Relaxed structures: KNaGe7

Films of KNaGe7 with (11-20) faces were cut to different thicknesses. Each has the bulk's composition, and bare surfaces. The in-plane lattice was held at the bulk's, and all atoms relaxed.

The (11-20) surface of KNaGe7 (P3m1), 6.3 Å film, relaxed in PBE:
18
Lattice="5.8772 0 0 0 10.9197 0 0 0 19.1005" pbc="T T F"
K 4.814 8.524 6.233
Ge 1.628 10.1 7.08
Ge 3.717 0.635 7.448
Ge 0.496 5.861 7.896
Na 0.72 2.02 8.044
Ge 2.121 7.816 8.117
Ge 3.746 2.968 8.419
Ge 4.133 6.461 9.011
Ge 2.133 4.754 9.498
Ge 2.133 10.214 9.602
Ge 4.133 1.001 10.089
Ge 3.746 8.428 10.682
Ge 2.121 2.356 10.984
Na 0.72 7.479 11.056
Ge 0.496 0.401 11.205
Ge 3.717 6.095 11.653
Ge 1.628 4.64 12.02
K 4.814 3.064 12.867

The (11-20) surface of KNaGe7 (P3m1), 9.4 Å film, relaxed in PBE:
27
Lattice="5.8772 0 0 0 10.9197 0 0 0 22.2423" pbc="T T F"
K 4.925 8.666 6.329
Ge 3.818 1.069 6.925
Ge 1.831 10.318 7.053
Na 0.749 2.422 7.66
Ge 2.081 7.708 7.886
Ge 0.394 5.745 8.049
Ge 3.694 2.867 8.766
Ge 4.101 6.743 9.192
Ge 3.666 0.237 9.382
Ge 1.52 9.677 9.475
Ge 2.342 4.927 9.705
Ge 2.325 1.817 11.121
K 5.477 3.885 11.121
Na 0.819 7.269 11.121
Ge 3.856 8.478 11.121
Ge 5.684 10.67 11.121
Ge 2.342 4.927 12.537
Ge 1.52 9.677 12.767
Ge 3.666 0.237 12.861
Ge 4.101 6.743 13.05
Ge 3.694 2.867 13.476
Ge 0.394 5.745 14.193
Ge 2.081 7.708 14.357
Na 0.749 2.422 14.582
Ge 1.831 10.318 15.189
Ge 3.818 1.069 15.317
K 4.925 8.666 15.914

The (11-20) surface of KNaGe7 (P3m1), 12.6 Å film, relaxed in PBE:
36
Lattice="5.8772 0 0 0 10.9197 0 0 0 25.3841" pbc="T T F"
K 4.915 9.073 6.421
Na 5.825 3.094 6.646
Ge 3.398 1.352 6.698
Ge 1.69 10.65 7.561
Ge 0.504 6.002 7.712
Ge 2.165 7.947 7.956
Ge 2.05 2.453 8.623
Ge 4.258 6.761 9.006
Ge 3.968 0.509 9.122
Ge 2.351 4.967 9.268
Ge 2.232 9.577 9.99
K 5.205 3.407 10.483
Na 1.073 7.075 11.121
Ge 4.291 8.329 11.107
Ge 2.232 1.625 11.153
Ge 2.282 4.307 11.816
Ge 0.445 10.436 11.765
Ge 4.012 6.171 12.601
Ge 4.012 0.711 12.783
Ge 0.445 4.976 13.619
Ge 2.282 9.767 13.568
Ge 2.232 7.085 14.231
Na 1.073 1.615 14.263
Ge 4.291 2.869 14.278
K 5.205 8.867 14.901
Ge 2.232 4.117 15.395
Ge 2.351 10.427 16.116
Ge 3.968 5.969 16.262
Ge 4.258 1.302 16.378
Ge 2.05 7.913 16.762
Ge 2.165 2.487 17.428
Ge 0.504 0.542 17.672
Ge 1.69 5.191 17.823
Ge 3.398 6.812 18.686
Na 5.825 8.554 18.738
K 4.915 3.614 18.963
